Computed properties of Zr3Ti3V2C4N4 (P2/m)

Zr3Ti3V2C4N4 was derived from Ti3VC2N2 (R-3m; itself made from TiN by substitution) by replacing 50% of the Ti by Zr in an ordered pattern.

VASP relaxed the cell in PBE, with PBE PAW potentials (C, N, Ti_sv, V_sv, Zr_sv), a 520 eV cutoff, Gaussian smearing of 0.1 eV. A copy was also relaxed with the machine-learned potential MACE-MPA-0.

Computing times, on virtual CPUs of a shared server
Method | k-points | One run
PBE (VASP) | 10×6×3 | 3.5 min on 6 CPUs
revTPSS (VASP) | 10×6×3 | 3.8 min on 12 CPUs
MACE-MPA-0 | n/a | under 1 s on 1 CPU
One run is the wall time to compute the 16-atom cell from scratch, at fixed geometry with those k-points, plus any analysis of its bands, orbitals and charges, which differs between methods.

The density of states is a broadened average over interpolated bands, and can be 20% or more from the value at the Fermi level itself. The formation energy's elemental references include diamond-cubic C.

The crystal is monoclinic (P2/m). Its primitive cell in extended XYZ format, in Å:
16
Lattice="0 1.5611 -2.7038 0.0067 -4.6776 -2.7006 -10.1383 1.5701 0.9065" pbc="T T T"
C -3.892 -0.037 -0.022
C -3.922 -1.506 -2.672
C -6.24 -3.07 -1.773
C -6.21 -0.04 -1.826
N -8.859 1.559 -0.903
N -8.865 -1.541 -0.89
N -1.273 -3.105 -3.595
N -1.267 -1.566 -0.904
Zr -7.513 -0.008 -0.005
Zr 0 0 0
Zr -2.619 -3.099 -1.789
Ti -7.436 -1.545 -2.694
Ti 0.003 -1.558 -2.702
Ti -2.695 -0.002 -1.804
V -5.069 1.566 -0.899
V -5.066 -1.554 -0.897

Formation energy (eV/atom): PBE gives −1.173, MACE-MPA-0 gives −1.179
Volume per atom (Å³): PBE gives 10.68, MACE-MPA-0 gives 10.75
Bulk modulus (GPa): MACE-MPA-0 gives 259
Density of states within 0.4 eV of E_F (states/eV per atom): PBE gives 0.41

It has no band gap in PBE, and the states at the Fermi level are mainly Ti d and V d.

At 0 K, MACE-MPA-0 finds no imaginary vibration in a supercell of 64 atoms. Its PBE energy of mixing from Ti3VC2N2 and Zr3VC2N2 in the R-3m structure is +47 meV/atom.